Crystal record: HfPtNiZn (I-4m2)

The starting structure is a calculated one from the Alexandria database (agm005181705).

We optimised the atoms and lattice with plane-wave r2SCAN in our DFT code, keeping the symmetry. We then ran the hybrid HSE06 (our DFT code) on the result. For comparison we relaxed it with PBEsol (our DFT code) and the machine-learned potential PET-OMat-S.

Computing times, on virtual CPUs of a shared AMD EPYC server
Method | k-points | One run
r2SCAN (our DFT code) | 14×14×14 | 1.8 min on 1 CPU
r2SCAN (VASP) | 14×14×14 | not given
PBEsol (our DFT code) | 14×14×14 | 73 s on 1 CPU
r2SCAN (our DFT code, second run) | 14×14×14 | 66 s on 1 CPU
mBEEF (VASP) | 14×14×14 | not given
HSE06 (our DFT code) | 13×13×13 | 68 s on 16 CPUs
HSEsol (our DFT code) | 13×13×13 | 63 s on 16 CPUs
PET-OMat-S | n/a | under 1 s on 1 CPU
One run is the wall time to compute the 4-atom cell from scratch, at fixed geometry with those k-points, plus any analysis of its bands, orbitals and charges, which differs between methods.

The properties listed below are for a state with no moment on Ni. The Fermi velocity is from interpolated bands, which at times puts it 10 to 20% too low. HSE06 tends to make a metal's bands too wide and its moments too large, so a GGA is often nearer to measurement. The density of states is a broadened average over interpolated bands, and can be 20% or more from the value at the Fermi level itself.

The crystal is tetragonal (I-4m2). Its primitive cell in extended XYZ format, in Å:
4
Lattice="1.9909 1.9909 3.7422 -1.9909 -1.9909 3.7422 1.9909 -1.9909 -3.7422" pbc="T T T"
Ni 1.991 0 1.871
Zn 0 0 3.742
Hf 0 0 0
Pt 0 -1.991 1.871

Formation energy (eV/atom): r2SCAN gives −0.692, PBEsol gives −0.664, PET-OMat-S gives −0.680
Volume per atom (Å³): r2SCAN gives 14.83, PBEsol gives 14.61, PET-OMat-S gives 15.16
Bulk modulus (GPa): PBEsol gives 186, PET-OMat-S gives 168
Density of states at E_F (states/eV per atom): r2SCAN gives 0.36, HSE06 gives 0.21, PBEsol gives 0.40
Shear modulus (GPa): PBEsol gives 48, PET-OMat-S gives 38
Highest phonon at Γ (cm⁻¹): PBEsol gives 205, PET-OMat-S gives 190
Mean Fermi velocity (10⁵ m/s): r2SCAN gives 2.7, HSE06 gives 2.6, PBEsol gives 2.7

It has no band gap in r2SCAN. It has none in HSE06 or HSEsol either.

At 0 K, PBEsol finds no imaginary vibration at the zone centre.